Relaxed structures: ZrN

One point defect at a time was put into ZrN: N vacancy; Zr vacancy; H interstitial. The perfect cell has 36 atoms. Its lattice was held, and the atoms relaxed.

A neutral H interstitial in ZrN (P63/mmc), 36-atom cell, relaxed in r2SCAN (VASP):
{"group": "R3m", "cell": {"a": 9.56, "c": 16.467}, "sites": [["H", "3a", 0, 0, 0.8622], ["N", "9b", 0.2209, 0.4418, 0.4446], ["N", "9b", 0.221, 0.4421, 0.6132], ["N", "9b", 0.2214, 0.4428, 0.779], ["N", "9b", 0.2216, 0.1108, 0.4455], ["N", "9b", 0.2217, 0.4433, 0.2785], ["N", "9b", 0.2221, 0.4442, 0.9458], ["Zr", "3a", 0, 0, 0.032], ["Zr", "3a", 0, 0, 0.362], ["Zr", "3a", 0, 0, 0.6927], ["Zr", "9b", 0.1108, 0.2215, 0.5291], ["Zr", "9b", 0.1108, 0.5554, 0.5288], ["Zr", "9b", 0.1111, 0.5555, 0.8622], ["Zr", "18c", 0, 0.3331, 0.3622]]}

A neutral H interstitial in ZrN (P63/mmc), 36-atom cell, relaxed in PBEsol (Quantum ESPRESSO):
{"group": "R3m", "cell": {"a": 9.489, "c": 16.312}, "sites": [["H", "3a", 0, 0, 0.1955], ["N", "9b", 0.221, 0.4419, 0.7781], ["N", "9b", 0.2211, 0.4423, 0.9465], ["N", "9b", 0.2216, 0.4432, 0.1123], ["N", "9b", 0.2217, 0.4434, 0.612], ["N", "9b", 0.2217, 0.1109, 0.7789], ["N", "9b", 0.2222, 0.4444, 0.2791], ["Zr", "3a", 0, 0, 0.0265], ["Zr", "3a", 0, 0, 0.3648], ["Zr", "3a", 0, 0, 0.6954], ["Zr", "9b", 0.1102, 0.5551, 0.8622], ["Zr", "9b", 0.1108, 0.2216, 0.8624], ["Zr", "9b", 0.1111, 0.2222, 0.5288], ["Zr", "18c", 0.0001, 0.3331, 0.6956]]}
